TaSn2PtSe8 (Pm)

The starting structure is that of PtSe2 (P-3m1), with 1/2 of the Pt replaced by Sn and 1/4 of the Pt replaced by Ta in one ordered arrangement.

How was it computed?
Our DFT code relaxed the cell in r2SCAN+D3(BJ), with our DFT code's soft PAW datasets, plane waves to 500 eV, Gaussian smearing of 0.1 eV. That geometry also served for the hybrid HSE06+D3(BJ) (our DFT code). A copy was also relaxed with rVV10 (our DFT code).

Computing times, on virtual CPUs of a shared AMD EPYC server
Method | k-points | One run
r2SCAN+D3(BJ) (our DFT code) | 4×8×4 | 2.3 min on 2 CPUs
r2SCAN+D3(BJ) (GPAW) | 4×8×4 | not given
rVV10 (our DFT code) | 4×8×4 | 2.3 min on 1 CPU
r2SCAN+rVV10 (VASP) | 4×8×4 | not given
HISS+SOC (our DFT code) | 4×8×4 | 28 min on 16 CPUs
HSE06+D3(BJ) (our DFT code) | 4×8×4 | 2.3 min on 8 CPUs
One run is the wall time to compute the 12-atom cell from scratch, at fixed geometry with those k-points, plus any analysis of its bands, orbitals and charges, which differs between methods.

HSE06+D3(BJ) tends to make a metal's bands too wide and its moments too large, so a GGA is often nearer to measurement. The density of states is a broadened average over interpolated bands, and can be 20% or more from the value at the Fermi level itself.

Where are the atoms?
The crystal is monoclinic, Pm (No. 6), with a = 8.842 Å, b = 3.705 Å, c = 9.113 Å, β = 94.7°. Its sites are Se 1b (0.728, 1/2, 0.535), 1a (0.045, 0, 0.726), 1a (0.964, 0, 0.267), 1b (0.273, 1/2, 0.483), 1b (0.194, 1/2, 0.036), 1a (0.525, 0, 0.199), 1a (0.459, 0, 0.806), 1b (0.809, 1/2, 0.953); Sn 1a (0.506, 0, 0.499), 1b (0.744, 1/2, 0.239); Ta 1b (0.255, 1/2, 0.759); Pt 1a (0.998, 0, 0.997).

What is known of its stability?
At 0 K, rVV10 finds it unstable, with imaginary vibration at the zone centre (down to 63i cm⁻¹).

What does the calculation predict?
Formation energy (eV/atom): r2SCAN+D3(BJ) gives −0.518, rVV10 gives −0.393
Volume per atom (Å³): r2SCAN+D3(BJ) gives 24.79, rVV10 gives 25.75
Density of states within 0.4 eV of E_F (states/eV per atom): r2SCAN+D3(BJ) gives 0.22, HSE06+D3(BJ) gives 0.16, rVV10 gives 0.29
Highest phonon at Γ (cm⁻¹): rVV10 gives 214

It has no band gap in r2SCAN+D3(BJ), and the states at the Fermi level are mainly Ta d and Se p. It has none in HISS+SOC or HSE06+D3(BJ) either.